Relaxed structures: Ta3CN2

Films of Ta3CN2 with (010) faces were cut to different thicknesses. Each has the bulk's composition, and bare surfaces. Indices refer to the conventional cell of the ordered crystal (Ama2). On the hexagonal axes of the simpler crystal in which C and N aren't told apart, (010) is of the type {10-10}. The in-plane lattice was held at the bulk's, and all atoms relaxed.

Ta3CN2 (Ama2), relaxed in PBE (VASP):
{"group": "Ama2", "cell": {"a": 5.872, "b": 9.085, "c": 5.305}, "sites": [["C", "4b", 0.25, 0.3049, 0.6958], ["N", "4b", 0.25, 0.1952, 0.1979], ["N", "4b", 0.25, 0.4987, 0.1097], ["Ta", "4b", 0.25, 0.0029, 0.9963], ["Ta", "8c", 0, 0.3328, 0.0001]]}

The (010) surface of Ta3CN2 (Ama2), 4.5 Å film, relaxed in PBE (VASP):
12
Lattice="5.8722 0 0 0 5.3046 0 0 0 16.5466" pbc="T T F"
N 0 1.428 6.504
C 2.936 1.632 6.583
Ta 1.507 0.181 6.9
Ta 4.365 0.181 6.9
Ta 0 2.585 8.173
N 2.936 4.603 8.241
N 0 4.603 8.305
Ta 2.936 2.585 8.374
Ta 1.429 0.181 9.647
Ta 4.443 0.181 9.647
N 2.936 1.428 10.042
C 0 1.632 9.963

The (010) surface of Ta3CN2 (Ama2), 9.1 Å film, relaxed in PBE (VASP):
24
Lattice="5.8722 0 0 0 5.3046 0 0 0 21.0893" pbc="T T F"
N 0 1.481 6.513
C 2.936 1.603 6.491
Ta 1.489 0.263 6.889
Ta 4.383 0.263 6.889
N 2.936 4.685 8.236
Ta 0 2.596 8.256
Ta 2.936 2.638 8.306
N 0 4.644 8.27
Ta 1.463 5.26 9.79
Ta 4.409 5.26 9.79
N 2.936 1.562 10.045
C 0 1.571 10.063
N 0 4.214 11.044
C 2.936 4.223 11.027
Ta 1.473 2.608 11.299
Ta 4.4 2.608 11.299
N 2.936 1.992 12.819
Ta 2.936 5.249 12.833
Ta 0 5.291 12.784
N 0 2.033 12.854
Ta 1.447 2.916 14.2
Ta 4.425 2.916 14.2
N 2.936 4.133 14.576
C 0 4.255 14.599

The (010) surface of Ta3CN2 (Ama2), 13.6 Å film, relaxed in PBE (VASP):
36
Lattice="5.8722 0 0 0 5.3046 0 0 0 25.632" pbc="T T F"
N 0 1.487 6.506
C 2.936 1.615 6.494
Ta 1.489 0.274 6.897
Ta 4.383 0.274 6.897
Ta 0 2.613 8.239
N 2.936 4.701 8.24
Ta 2.936 2.652 8.306
N 0 4.663 8.277
Ta 1.462 5.274 9.795
Ta 4.41 5.274 9.795
C 0 1.599 10.043
N 2.936 1.581 10.045
N 0 4.225 11.049
C 2.936 4.229 11.029
Ta 1.468 2.628 11.3
Ta 4.405 2.628 11.3
N 0 2.036 12.829
N 2.936 2.036 12.803
Ta 0 5.294 12.797
Ta 2.936 5.294 12.835
Ta 1.469 2.628 14.332
Ta 4.404 2.628 14.332
C 0 4.229 14.603
N 2.936 4.225 14.583
N 0 1.581 15.587
C 2.936 1.599 15.589
Ta 1.474 5.274 15.837
Ta 4.398 5.274 15.837
Ta 0 2.652 17.326
Ta 2.936 2.613 17.393
N 0 4.701 17.392
N 2.936 4.663 17.355
Ta 1.447 0.274 18.735
Ta 4.425 0.274 18.735
N 2.936 1.487 19.126
C 0 1.615 19.138
